Relaxed structures: Rb2SnBr6

Hydrostatic pressure was applied to Rb2SnBr6. The atoms and the lattice relaxed at each pressure.

Rb2SnBr6 (Fm-3m), relaxed in LAK (VASP):
{"group": "Fm-3m", "cell": {"a": 10.706}, "sites": [["Br", "24e", 0, 0, 0.2463], ["Rb", "8c", 0.25, 0.25, 0.25], ["Sn", "4a", 0, 0, 0]]}

Rb2SnBr6 (Fm-3m), relaxed in LDA (CP2K):
{"group": "Fm-3m", "cell": {"a": 10.383}, "sites": [["Br", "24e", 0, 0, 0.2508], ["Rb", "8c", 0.25, 0.25, 0.25], ["Sn", "4a", 0, 0, 0]]}

Rb2SnBr6 (Fm-3m), at 1 GPa, relaxed in PBEsol (Quantum ESPRESSO):
{"group": "Fm-3m", "cell": {"a": 10.403}, "sites": [["Br", "24e", 0, 0, 0.2505], ["Rb", "8c", 0.25, 0.25, 0.25], ["Sn", "4a", 0, 0, 0]]}

Rb2SnBr6 (Fm-3m), at 1 GPa, relaxed in LAK (VASP):
{"group": "Fm-3m", "cell": {"a": 10.538}, "sites": [["Br", "24e", 0, 0, 0.249], ["Rb", "8c", 0.25, 0.25, 0.25], ["Sn", "4a", 0, 0, 0]]}

Rb2SnBr6 (Fm-3m), at 1 GPa, relaxed in LDA (CP2K):
{"group": "Fm-3m", "cell": {"a": 10.238}, "sites": [["Br", "24e", 0, 0, 0.2532], ["Rb", "8c", 0.25, 0.25, 0.25], ["Sn", "4a", 0, 0, 0]]}

Rb2SnBr6 (Fm-3m), at 2 GPa, relaxed in PBEsol (Quantum ESPRESSO):
{"group": "Fm-3m", "cell": {"a": 10.258}, "sites": [["Br", "24e", 0, 0, 0.2529], ["Rb", "8c", 0.25, 0.25, 0.25], ["Sn", "4a", 0, 0, 0]]}

Rb2SnBr6 (Fm-3m), at 2 GPa, relaxed in LAK (VASP):
{"group": "Fm-3m", "cell": {"a": 10.414}, "sites": [["Br", "24e", 0, 0, 0.251], ["Rb", "8c", 0.25, 0.25, 0.25], ["Sn", "4a", 0, 0, 0]]}

Rb2SnBr6 (Fm-3m), at 2 GPa, relaxed in LDA (CP2K):
{"group": "Fm-3m", "cell": {"a": 10.122}, "sites": [["Br", "24e", 0, 0, 0.255], ["Rb", "8c", 0.25, 0.25, 0.25], ["Sn", "4a", 0, 0, 0]]}

Rb2SnBr6 (Fm-3m), at 3 GPa, relaxed in PBEsol (Quantum ESPRESSO):
{"group": "Fm-3m", "cell": {"a": 10.142}, "sites": [["Br", "24e", 0, 0, 0.2549], ["Rb", "8c", 0.25, 0.25, 0.25], ["Sn", "4a", 0, 0, 0]]}

Rb2SnBr6 (Fm-3m), at 3 GPa, relaxed in LAK (VASP):
{"group": "Fm-3m", "cell": {"a": 10.307}, "sites": [["Br", "24e", 0, 0, 0.2525], ["Rb", "8c", 0.25, 0.25, 0.25], ["Sn", "4a", 0, 0, 0]]}

Rb2SnBr6 (Fm-3m), at 3 GPa, relaxed in LDA (CP2K):
{"group": "Fm-3m", "cell": {"a": 10.027}, "sites": [["Br", "24e", 0, 0, 0.2564], ["Rb", "8c", 0.25, 0.25, 0.25], ["Sn", "4a", 0, 0, 0]]}

Rb2SnBr6 (Fm-3m), at 4 GPa, relaxed in PBEsol (Quantum ESPRESSO):
{"group": "Fm-3m", "cell": {"a": 10.045}, "sites": [["Br", "24e", 0, 0, 0.2564], ["Rb", "8c", 0.25, 0.25, 0.25], ["Sn", "4a", 0, 0, 0]]}

Rb2SnBr6 (Fm-3m), at 4 GPa, relaxed in LAK (VASP):
{"group": "Fm-3m", "cell": {"a": 10.218}, "sites": [["Br", "24e", 0, 0, 0.2538], ["Rb", "8c", 0.25, 0.25, 0.25], ["Sn", "4a", 0, 0, 0]]}

Rb2SnBr6 (Fm-3m), at 4 GPa, relaxed in LDA (CP2K):
{"group": "Fm-3m", "cell": {"a": 9.945}, "sites": [["Br", "24e", 0, 0, 0.2575], ["Rb", "8c", 0.25, 0.25, 0.25], ["Sn", "4a", 0, 0, 0]]}
